Crystal record: Cu2MoCl6 (R-3)

The starting structure is a calculated one, made by putting other elements into a structure from the Materials Project or the Crystallography Open Database and relaxing it with the learned potential PET-OMat.

Method
The geometry is from r2SCAN+D3(BJ) (VASP, 500 eV cutoff) under symmetry constraints. Values from rev-vdW-DF2 (VASP) follow a separate relaxation.

Computing times, on virtual CPUs of a shared Intel Xeon server
Method | k-points | One run
r2SCAN+D3(BJ) (VASP) | 7×7×7 | not given
r2SCAN+D3(BJ) (GPAW) | 7×7×7 | 8.9 min on 8 CPUs
rev-vdW-DF2 (VASP) | 7×7×7 | not given
MS-B86bl (VASP) | 7×7×7 | not given
HSE06+D3(BJ) (VASP) | 6×6×6 | not given
PBEsol+DMFT (w2dynamics) | 8×8×8 | not given
One run is the wall time to compute the 9-atom cell from scratch, at fixed geometry with those k-points, plus any analysis of its bands, orbitals and charges, which differs between methods. HSE06+D3(BJ) (VASP) takes its exact exchange from every second k-point along each axis. DMFT's k-points and times are for primitive cells, which can have fewer atoms, and one run covers its bands and all the iterations of its loop.

r2SCAN+D3(BJ) tends to overstate a metal's moments. r2SCAN+D3(BJ) often misses the gap of magnetic compounds like this one. The density of states is a broadened average over interpolated bands, and can be 20% or more from the value at the Fermi level itself. The spins were started parallel, and another order may lie lower.

Structure
The crystal is trigonal (R-3). Its primitive cell in extended XYZ format, in Å:
9
Lattice="3.1015 1.7907 5.7905 -3.1015 1.7907 5.7905 0 -3.5813 5.7905" pbc="T T T"
Cl -1.157 1.698 7.21
Cl 1.157 -1.698 10.161
Cl 2.049 0.153 7.21
Cl -2.049 -0.153 10.161
Cl -0.892 -1.851 7.21
Cl 0.892 1.851 10.161
Cu 0 0 12.991
Cu 0 0 4.38
Mo 0 0 0

Properties
Property | Method and value
Formation energy (eV/atom) | r2SCAN+D3(BJ) gives −0.920, rev-vdW-DF2 gives −0.816
Spin moment per atom (μB) | r2SCAN+D3(BJ) gives 0.22, rev-vdW-DF2 gives 0.22
Volume per atom (Å³) | r2SCAN+D3(BJ) gives 21.44, rev-vdW-DF2 gives 21.59
Density of states at E_F (states/eV per atom) | r2SCAN+D3(BJ) gives 0.49, rev-vdW-DF2 gives 0.49

It has no band gap in r2SCAN+D3(BJ), and the states at the Fermi level are mainly Cu d and Mo d. Dynamical mean-field theory (PBEsol+DMFT in w2dynamics; U = 3.7 eV and J = 0.53 eV on Mo d; a static U of 4 eV on Cl p) describes the paramagnet at 600 K. Such results depend on U and J, and some true Mott insulators stay metals. The paramagnet is a metal whose carriers scatter strongly off the large moments of Mo, so no mass enhancement is given. It has unscreened d moments of up to 2.1 μB.